Relaxed structures: Co2Pd2Ni

Films of Co2Pd2Ni with (11-20) faces were cut to different thicknesses. Each has the bulk's composition, and bare surfaces. The in-plane lattice was held at the bulk's, and all atoms relaxed.

The (11-20) surface of Co2Pd2Ni (R3m), 3.9 Å film, spin-polarized, relaxed in PBEsol:
15
Lattice="10.5516 0 0 -0.6433 4.4665 0 0 0 15.6054" pbc="T T F"
Pd 10.096 2.153 6.445
Pd 1.689 4.084 6.436
Ni 8.246 0.384 6.68
Co 4.154 1.381 6.701
Co 5.863 3.165 6.715
Co 6.193 0.968 7.803
Pd 1.91 1.84 7.803
Ni 7.949 2.631 7.803
Co 3.814 3.569 7.803
Pd 9.858 4.391 7.803
Ni 8.246 0.384 8.926
Co 4.154 1.381 8.905
Co 5.863 3.165 8.891
Pd 10.096 2.153 9.16
Pd 1.689 4.084 9.169

The (11-20) surface of Co2Pd2Ni (R3m), 5.2 Å film, spin-polarized, relaxed in PBEsol:
20
Lattice="10.5516 0 0 -0.6433 4.4665 0 0 0 16.9081" pbc="T T F"
Pd 10.083 2.116 6.375
Pd 1.708 4.143 6.377
Ni 8.241 0.334 6.792
Co 4.147 1.428 6.815
Co 5.873 3.146 6.849
Pd 1.895 1.889 7.719
Ni 7.988 2.577 7.738
Pd 9.861 4.356 7.736
Co 6.191 0.918 7.783
Co 3.785 3.66 7.768
Co 4.107 1.427 9.14
Co 5.869 3.151 9.125
Ni 8.309 0.344 9.17
Pd 10.183 2.123 9.172
Pd 1.573 4.122 9.189
Co 6.195 0.913 10.059
Ni 7.919 2.567 10.116
Co 3.825 3.661 10.093
Pd 2.03 1.91 10.531
Pd 9.762 4.349 10.533

The (11-20) surface of Co2Pd2Ni (R3m), 6.5 Å film, spin-polarized, relaxed in PBEsol:
25
Lattice="10.5516 0 0 -0.6433 4.4665 0 0 0 18.2108" pbc="T T F"
Pd 10.049 2.156 6.387
Pd 1.747 4.099 6.38
Ni 8.205 0.383 6.774
Co 4.188 1.385 6.797
Co 5.865 3.138 6.825
Pd 1.915 1.85 7.673
Pd 9.847 4.4 7.679
Ni 7.943 2.624 7.818
Co 3.831 3.616 7.845
Co 6.192 0.921 7.879
Ni 8.288 0.376 9.105
Co 4.098 1.419 9.105
Pd 10.135 2.169 9.105
Co 5.892 3.115 9.105
Pd 1.612 4.075 9.105
Co 6.192 0.921 10.332
Ni 7.943 2.624 10.393
Co 3.831 3.616 10.366
Pd 1.915 1.85 10.538
Pd 9.847 4.4 10.532
Ni 8.205 0.383 11.437
Co 4.188 1.385 11.413
Co 5.865 3.138 11.386
Pd 10.049 2.156 11.824
Pd 1.747 4.099 11.83

The (11-20) surface of Co2Pd2Ni (R3m), 7.8 Å film, spin-polarized, relaxed in PBEsol:
30
Lattice="10.5516 0 0 -0.6433 4.4665 0 0 0 19.5134" pbc="T T F"
Pd 1.753 4.108 6.337
Pd 10.029 2.152 6.351
Ni 8.205 0.383 6.805
Co 4.191 1.374 6.845
Co 5.875 3.132 6.881
Pd 1.913 1.859 7.649
Pd 9.851 4.398 7.656
Co 3.827 3.598 7.833
Co 6.194 0.926 7.898
Ni 7.943 2.623 7.871
Pd 10.144 2.167 9.064
Pd 1.624 4.086 9.059
Ni 8.268 0.381 9.15
Co 4.135 1.417 9.168
Co 5.866 3.13 9.169
Co 6.188 0.896 10.345
Co 3.813 3.65 10.346
Ni 7.946 2.614 10.363
Pd 9.823 4.4 10.45
Pd 1.945 1.852 10.455
Ni 8.265 0.39 11.642
Co 5.872 3.159 11.615
Co 4.149 1.364 11.681
Pd 10.173 2.165 11.857
Pd 1.592 4.092 11.865
Co 6.196 0.899 12.632
Ni 7.883 2.616 12.708
Co 3.869 3.607 12.668
Pd 2.074 1.875 13.176
Pd 9.707 4.385 13.162
